LaMgBiSb (P4/nmm)

LaMgBiSb was modelled from LaAgBiSb (P4/nmm; itself made from LaAuSb2 by substitution) by replacing Ag by Mg.

How was it computed?
PBE: plane-wave DFT, gave the structure
MACE-MPA-0: machine-learned potential, relaxed for itself

Computing times, on virtual CPUs of a shared Intel Xeon (Granite Rapids) server
Method | k-points | One run
PBE | 9×9×4 | 92 s on 1 CPU
MACE-MPA-0 | n/a | under 1 s on 1 CPU
One run is the wall time to compute the 8-atom cell from scratch, at fixed geometry with those k-points, plus any analysis of its bands, orbitals and charges, which differs between methods.

The density of states is a broadened average over interpolated bands, and can be 20% or more from the value at the Fermi level itself.

Where are the atoms?
The crystal is tetragonal (P4/nmm). Its primitive cell in fractional coordinates:
a, b, c = 4.567, 4.567, 11.23 Å; α, β, γ = 90°, 90°, 90°
Mg 0 0 0
Mg 0.5 0.5 0
Sb 0 0.5 0.8319
Sb 0.5 0 0.1681
La 0 0.5 0.2721
La 0.5 0 0.7279
Bi 0 0 0.5
Bi 0.5 0.5 0.5

What is known of its stability?
At 0 K, PBE finds no imaginary vibration at the zone centre.

What does the calculation predict?
Formation energy (eV/atom): PBE gives −0.705, MACE-MPA-0 gives −0.716
Volume per atom (Å³): PBE gives 29.28, MACE-MPA-0 gives 29.29
Bulk modulus (GPa): PBE gives 47, MACE-MPA-0 gives 47
Density of states at E_F (states/eV per atom): PBE gives 0.52
Shear modulus (GPa): PBE gives 25, MACE-MPA-0 gives 26
Highest phonon at Γ (cm⁻¹): PBE gives 227, MACE-MPA-0 gives 217

It has no band gap in PBE.